Relaxed structures: HfPdAgAl

Films of HfPdAgAl with (110) faces were cut to different thicknesses. Each has the bulk's composition, and bare surfaces. The in-plane lattice was held at the bulk's, and all atoms relaxed.

HfPdAgAl (F-43m), relaxed in rev-vdW-DF2 (CP2K):
{"group": "F-43m", "cell": {"a": 6.484}, "sites": [["Ag", "4d", 0.25, 0.25, 0.75], ["Al", "4b", 0, 0, 0.5], ["Hf", "4a", 0, 0, 0], ["Pd", "4c", 0.25, 0.25, 0.25]]}

The (110) surface of HfPdAgAl (F-43m), 6.8 Å film, relaxed in r2SCAN (our DFT code):
12
Lattice="6.4666 0 0 0 4.5726 0 0 0 17.5481" pbc="T T F"
Ag 1.419 0 6.102
Hf 3.168 2.286 6.55
Al 6.43 2.286 6.571
Pd 4.868 0 6.727
Hf 0.228 0 8.774
Al 3.301 0 8.774
Pd 1.822 2.286 8.774
Ag 4.913 2.286 8.774
Pd 4.868 0 10.821
Hf 3.168 2.286 10.998
Al 6.43 2.286 10.977
Ag 1.419 0 11.447

The (110) surface of HfPdAgAl (F-43m), 6.8 Å film, relaxed in PBEsol (our DFT code):
12
Lattice="6.4325 0 0 0 4.5485 0 0 0 17.5481" pbc="T T F"
Ag 1.424 0 6.155
Hf 3.161 2.274 6.548
Al 6.397 2.274 6.588
Pd 4.843 0 6.734
Hf 0.213 0 8.774
Al 3.273 0 8.774
Pd 1.815 2.274 8.774
Ag 4.859 2.274 8.774
Pd 4.843 0 10.815
Hf 3.161 2.274 11
Al 6.397 2.274 10.96
Ag 1.424 0 11.393

The (110) surface of HfPdAgAl (F-43m), 6.8 Å film, relaxed in MS-PBEl (VASP):
12
Lattice="6.4542 0 0 0 4.5638 0 0 0 17.5481" pbc="T T F"
Ag 1.427 0 6.129
Hf 3.169 2.282 6.547
Al 6.423 2.282 6.595
Pd 4.861 0 6.722
Hf 0.21 0 8.774
Al 3.289 0 8.774
Pd 1.821 2.282 8.774
Ag 4.871 2.282 8.774
Pd 4.861 0 10.826
Hf 3.169 2.282 11.001
Al 6.423 2.282 10.953
Ag 1.427 0 11.42

The (110) surface of HfPdAgAl (F-43m), 6.8 Å film, relaxed in rev-vdW-DF2 (CP2K):
12
Lattice="6.4839 0 0 0 4.5848 0 0 0 17.5481" pbc="T T F"
Ag 1.394 0 6.017
Al 6.455 2.292 6.513
Hf 3.177 2.292 6.558
Pd 4.87 0 6.735
Hf 0.255 0 8.774
Al 3.304 0 8.774
Pd 1.808 2.292 8.774
Ag 4.987 2.292 8.774
Pd 4.87 0 10.813
Hf 3.177 2.292 10.99
Al 6.455 2.292 11.035
Ag 1.394 0 11.531

The (110) surface of HfPdAgAl (F-43m), 9.1 Å film, relaxed in r2SCAN (our DFT code):
16
Lattice="6.4666 0 0 0 4.5726 0 0 0 19.8221" pbc="T T F"
Ag 1.306 0 5.806
Al 6.319 2.286 6.46
Pd 4.668 0 6.704
Hf 2.909 2.286 6.726
Hf 0.387 0 8.437
Ag 4.958 2.286 8.776
Al 3.375 0 8.856
Pd 1.945 2.286 9.118
Pd 5.178 0 10.705
Ag 1.724 0 11.046
Al 0.142 2.286 10.966
Hf 3.62 2.286 11.385
Hf 6.143 0 13.096
Pd 1.434 2.286 13.118
Al 3.086 0 13.362
Ag 4.539 2.286 14.016

The (110) surface of HfPdAgAl (F-43m), 9.1 Å film, relaxed in PBEsol (our DFT code):
16
Lattice="6.4325 0 0 0 4.5485 0 0 0 19.8221" pbc="T T F"
Ag 1.314 0 5.849
Al 6.267 2.274 6.466
Pd 4.658 0 6.716
Hf 2.899 2.274 6.737
Hf 0.382 0 8.448
Ag 4.926 2.274 8.781
Al 3.353 0 8.859
Pd 1.932 2.274 9.122
Pd 5.148 0 10.7
Ag 1.71 0 11.041
Al 0.136 2.274 10.963
Hf 3.598 2.274 11.374
Hf 6.115 0 13.085
Pd 1.441 2.274 13.106
Al 3.051 0 13.356
Ag 4.53 2.274 13.973

The (110) surface of HfPdAgAl (F-43m), 9.1 Å film, relaxed in MS-PBEl (VASP):
16
Lattice="6.4542 0 0 0 4.5638 0 0 0 19.8221" pbc="T T F"
Ag 1.289 0 5.815
Al 6.285 2.282 6.46
Pd 4.688 0 6.697
Hf 2.909 2.282 6.719
Hf 0.381 0 8.454
Ag 4.939 2.282 8.781
Al 3.381 0 8.858
Pd 1.944 2.282 9.095
Pd 5.171 0 10.727
Ag 1.712 0 11.041
Al 0.154 2.282 10.964
Hf 3.608 2.282 11.368
Hf 6.136 0 13.103
Pd 1.461 2.282 13.125
Al 3.058 0 13.363
Ag 4.516 2.282 14.007

The (110) surface of HfPdAgAl (F-43m), 9.1 Å film, relaxed in rev-vdW-DF2 (CP2K):
16
Lattice="6.4839 0 0 0 4.5848 0 0 0 19.8221" pbc="T T F"
Ag 1.32 0 5.777
Al 6.327 2.292 6.417
Pd 4.686 0 6.688
Hf 2.928 2.292 6.718
Hf 0.38 0 8.435
Al 3.377 0 8.841
Ag 4.987 2.292 8.78
Pd 1.931 2.292 9.105
Pd 5.172 0 10.717
Ag 1.745 0 11.042
Al 0.136 2.292 10.981
Hf 3.622 2.292 11.387
Hf 6.17 0 13.105
Pd 1.444 2.292 13.134
Al 3.085 0 13.405
Ag 4.562 2.292 14.046

The (110) surface of HfPdAgAl (F-43m), 11.4 Å film, relaxed in r2SCAN (our DFT code):
20
Lattice="6.4666 0 0 0 4.5726 0 0 0 22.0962" pbc="T T F"
Ag 1.344 0 5.835
Al 6.354 2.286 6.436
Pd 4.642 0 6.714
Hf 2.962 2.286 6.692
Hf 0.275 0 8.442
Ag 5.054 2.286 8.76
Al 3.374 0 8.905
Pd 1.727 2.286 8.946
Ag 1.547 0 11.048
Pd 5.012 0 11.048
Al 0.027 2.286 11.048
Hf 3.382 2.286 11.048
Al 3.374 0 13.191
Pd 1.727 2.286 13.15
Ag 5.054 2.286 13.336
Hf 0.275 0 13.654
Pd 4.642 0 15.382
Hf 2.962 2.286 15.404
Al 6.354 2.286 15.66
Ag 1.344 0 16.261

The (110) surface of HfPdAgAl (F-43m), 11.4 Å film, relaxed in PBEsol (our DFT code):
20
Lattice="6.4325 0 0 0 4.5485 0 0 0 22.0962" pbc="T T F"
Ag 1.346 0 5.905
Al 6.327 2.274 6.464
Pd 4.634 0 6.729
Hf 2.959 2.274 6.701
Hf 0.252 0 8.49
Ag 5.009 2.274 8.767
Al 3.344 0 8.906
Pd 1.715 2.274 8.951
Ag 1.551 0 11.048
Pd 4.994 0 11.048
Al 0.027 2.274 11.048
Hf 3.364 2.274 11.048
Pd 1.715 2.274 13.145
Al 3.344 0 13.19
Ag 5.009 2.274 13.329
Hf 0.252 0 13.606
Pd 4.634 0 15.367
Hf 2.959 2.274 15.395
Al 6.327 2.274 15.632
Ag 1.346 0 16.191

The (110) surface of HfPdAgAl (F-43m), 11.4 Å film, relaxed in MS-PBEl (VASP):
20
Lattice="6.4542 0 0 0 4.5638 0 0 0 22.0962" pbc="T T F"
Ag 1.336 0 5.872
Al 6.348 2.282 6.459
Pd 4.661 0 6.711
Hf 2.967 2.282 6.685
Hf 0.251 0 8.49
Ag 5.021 2.282 8.762
Al 3.362 0 8.893
Pd 1.724 2.282 8.932
Ag 1.567 0 11.048
Pd 5.003 0 11.048
Al 0.033 2.282 11.048
Hf 3.37 2.282 11.048
Al 3.362 0 13.203
Pd 1.724 2.282 13.164
Ag 5.021 2.282 13.334
Hf 0.251 0 13.606
Pd 4.661 0 15.385
Hf 2.967 2.282 15.411
Al 6.348 2.282 15.638
Ag 1.336 0 16.225

The (110) surface of HfPdAgAl (F-43m), 11.4 Å film, relaxed in rev-vdW-DF2 (CP2K):
20
Lattice="6.4839 0 0 0 4.5848 0 0 0 22.0962" pbc="T T F"
Ag 1.358 0 5.767
Al 6.336 2.292 6.352
Pd 4.635 0 6.699
Hf 2.961 2.292 6.697
Hf 0.306 0 8.387
Ag 5.102 2.292 8.745
Al 3.389 0 8.908
Pd 1.725 2.292 8.955
Ag 1.535 0 11.048
Pd 5.012 0 11.048
Al 0.024 2.292 11.048
Hf 3.402 2.292 11.048
Pd 1.725 2.292 13.141
Al 3.389 0 13.188
Ag 5.102 2.292 13.351
Hf 0.306 0 13.709
Pd 4.635 0 15.397
Hf 2.961 2.292 15.399
Al 6.336 2.292 15.744
Ag 1.358 0 16.329

The (110) surface of HfPdAgAl (F-43m), 13.6 Å film, relaxed in r2SCAN (our DFT code):
24
Lattice="6.4666 0 0 0 4.5726 0 0 0 24.3702" pbc="T T F"
Ag 1.296 0 5.787
Al 6.34 2.286 6.424
Pd 4.611 0 6.657
Hf 2.923 2.286 6.668
Hf 0.229 0 8.424
Al 3.352 0 8.832
Ag 5.029 2.286 8.786
Pd 1.695 2.286 8.939
Pd 5.065 0 10.848
Ag 1.607 0 10.916
Hf 3.36 2.286 11.068
Al 0.058 2.286 11.155
Al 3.291 0 13.215
Hf 0.127 0 13.303
Pd 1.832 2.286 13.522
Ag 4.84 2.286 13.454
Pd 4.929 0 15.431
Al 0.119 2.286 15.538
Ag 1.796 0 15.584
Hf 3.463 2.286 15.947
Hf 6.157 0 17.702
Pd 1.378 2.286 17.713
Al 3.107 0 17.946
Ag 4.53 2.286 18.584

The (110) surface of HfPdAgAl (F-43m), 13.6 Å film, relaxed in PBEsol (our DFT code):
24
Lattice="6.4325 0 0 0 4.5485 0 0 0 24.3702" pbc="T T F"
Ag 1.312 0 5.843
Al 6.292 2.274 6.443
Pd 4.588 0 6.681
Hf 2.909 2.274 6.707
Hf 0.225 0 8.437
Al 3.331 0 8.85
Ag 5.005 2.274 8.808
Pd 1.672 2.274 8.969
Pd 5.046 0 10.849
Ag 1.598 0 10.914
Hf 3.344 2.274 11.079
Al 0.057 2.274 11.174
Al 3.273 0 13.196
Hf 0.128 0 13.291
Pd 1.83 2.274 13.521
Ag 4.815 2.274 13.456
Pd 4.888 0 15.401
Al 0.115 2.274 15.521
Ag 1.789 0 15.563
Hf 3.441 2.274 15.933
Hf 6.125 0 17.663
Pd 1.372 2.274 17.69
Al 3.075 0 17.927
Ag 4.528 2.274 18.528

The (110) surface of HfPdAgAl (F-43m), 13.6 Å film, relaxed in MS-PBEl (VASP):
24
Lattice="6.4542 0 0 0 4.5638 0 0 0 24.3702" pbc="T T F"
Ag 1.284 0 5.839
Al 6.334 2.282 6.458
Pd 4.655 0 6.672
Hf 2.936 2.282 6.652
Hf 0.21 0 8.497
Al 3.336 0 8.824
Ag 4.981 2.282 8.779
Pd 1.705 2.282 8.924
Ag 1.627 0 10.946
Pd 5.024 0 10.895
Al 0.06 2.282 11.121
Hf 3.346 2.282 11.069
Al 3.287 0 13.249
Hf 0.119 0 13.301
Ag 4.854 2.282 13.424
Pd 1.797 2.282 13.475
Pd 4.932 0 15.446
Al 0.109 2.282 15.546
Ag 1.754 0 15.591
Hf 3.437 2.282 15.873
Hf 6.163 0 17.718
Pd 1.428 2.282 17.698
Al 3.107 0 17.913
Ag 4.511 2.282 18.531

The (110) surface of HfPdAgAl (F-43m), 13.6 Å film, relaxed in rev-vdW-DF2 (CP2K):
24
Lattice="6.4839 0 0 0 4.5848 0 0 0 24.3702" pbc="T T F"
Ag 1.319 0 5.727
Al 6.324 2.292 6.358
Pd 4.608 0 6.635
Hf 2.929 2.292 6.679
Hf 0.245 0 8.374
Al 3.367 0 8.829
Ag 5.074 2.292 8.788
Pd 1.681 2.292 8.94
Ag 1.606 0 10.899
Pd 5.077 0 10.852
Hf 3.371 2.292 11.065
Al 0.06 2.292 11.178
Al 3.302 0 13.192
Hf 0.129 0 13.305
Pd 1.835 2.292 13.518
Ag 4.848 2.292 13.471
Pd 4.923 0 15.431
Al 0.125 2.292 15.541
Ag 1.833 0 15.582
Hf 3.487 2.292 15.996
Hf 6.171 0 17.692
Pd 1.366 2.292 17.735
Al 3.082 0 18.012
Ag 4.561 2.292 18.643
